Relaxed structures: Li2VAlO4

In Li2VAlO4, every Al atom was replaced by Sc, Fe, Ga or In. Each began in the structure of Li2VAlO4, and the atoms and the lattice relaxed within its symmetry.

Li2VGaO4 (P2/m), held on the lattice of Li2VAlO4, spin-polarized, relaxed in PBE (VASP):
{"group": "P2/m", "cell": {"a": 5.087, "b": 2.844, "c": 5.135, "beta": 110.18}, "sites": [["Ga", "1f", 0, 0.5, 0.5], ["Li", "1a", 0, 0, 0], ["Li", "1e", 0.5, 0.5, 0], ["O", "2m", 0.2439, 0, 0.7311], ["O", "2n", 0.2515, 0.5, 0.2659], ["V", "1g", 0.5, 0, 0.5]]}
